Relaxed structures: Cd2SSe

In Cd2SSe, every Cd atom was replaced by Zn or Hg. Each began in the structure of Cd2SSe, and the atoms and the lattice relaxed within its symmetry.

Hg2SSe (Pmc21), held on the lattice of Cd2SSe, relaxed in PBEsol (VASP):
{"group": "Pmc2_1", "cell": {"a": 4.217, "b": 7.305, "c": 6.876}, "sites": [["Hg", "2a", 0, 0.3249, 0.0094], ["Hg", "2b", 0.5, 0.1593, 0.4897], ["S", "2b", 0.5, 0.1642, 0.1219], ["Se", "2a", 0, 0.332, 0.625]]}
